EuNi2Ga (Pnma)

The starting structure is that of SmPd2Ga (Pnma), with Sm replaced by Eu, and Pd replaced by Ni.

Method
VASP relaxed the atoms and the lattice in PBE+U, with PBE PAW potentials (Ni_pv, Ga_d, Eu), a 520 eV cutoff, Gaussian smearing of 0.1 eV, U = 6 eV on Eu f and 4×4×5 k-points along the computed cell's own vectors. The spins are collinear and spin–orbit coupling is left out, so no moment has an orbital part. An atom's moment is the part within a sphere round it, so the atoms' moments needn't add up to the cell's. In a test, a search of spin orders like the one below ended with antiparallel spins for three in four known antiferromagnets, and with parallel ones for seven in eight ferromagnets.

Computing times, on virtual CPUs of a shared Intel Xeon server
Method | k-points | Work | Runs | Total CPU time
PBE+U (VASP) | 4×4×5 | 1 cell of 16 atoms, relaxed | 7 | 63 h
A total includes any relaxation, mostly from another method's geometry, and further runs for band edges, spin states, other properties or references, whose cells and meshes can differ.

A machine-learned potential finds that the relaxed structure, once disturbed, distorts and gains about 38 meV per atom or more. The PBE+U formation energy is against the pure elements, each relaxed by the same method, and has no fitted corrections. In a test on known compounds, such values lay typically 0.05 eV per atom from measured enthalpies, and over 0.18 in one case of ten. It doesn't show whether the crystal is stable against other compounds.

Structure
The crystal is orthorhombic (Pnma). Its 16-atom cell in POSCAR format:
EuNi2Ga
1.0
7.2384 0 0
0 6.3873 0
0 0 6.1813
Ni Ga Eu
8 4 4
Direct
0.8474 0.5642 0.9264
0.3474 0.9358 0.5736
0.1526 0.0642 0.0736
0.6526 0.4358 0.4264
0.1526 0.4358 0.0736
0.6526 0.0642 0.4264
0.8474 0.9358 0.9264
0.3474 0.5642 0.5736
0.6431 0.75 0.6647
0.1431 0.75 0.8353
0.3569 0.25 0.3353
0.8569 0.25 0.1647
0.9828 0.75 0.3484
0.4828 0.75 0.1516
0.0172 0.25 0.6516
0.5172 0.25 0.8484

Spin moments in μB, in the same order of atoms:
PBE+U: −0.06 −0.06 −0.06 −0.06 −0.06 −0.06 −0.06 −0.06 0.00 0.00 0.00 0.00 6.72 6.72 6.72 6.72

Results
Property | Method and value
Net spin moment of the 16-atom cell | PBE+U gives 28.06 μB
Formation energy | PBE+U gives −0.277 eV/atom
Volume | PBE+U gives 17.86 Å³ per atom

In PBE+U the state given has parallel spins, and no gap or one of under 0.1 eV. Its spins started with sizes of 1.5 μB on Ni and 7 μB on Eu. The crystal was first relaxed from a start with the spin of Eu opposed to those of the 3d metals, and two other patterns of signs were then tried at that geometry. The first state is the one given. The nearest other had antiparallel spins that cancel, and lay 6 meV per atom of Eu above it. So small a difference leaves the true order open. The relaxation kept the symmetry of the atoms and their starting spins. Any distortions of under 0.02 Å were then averaged out.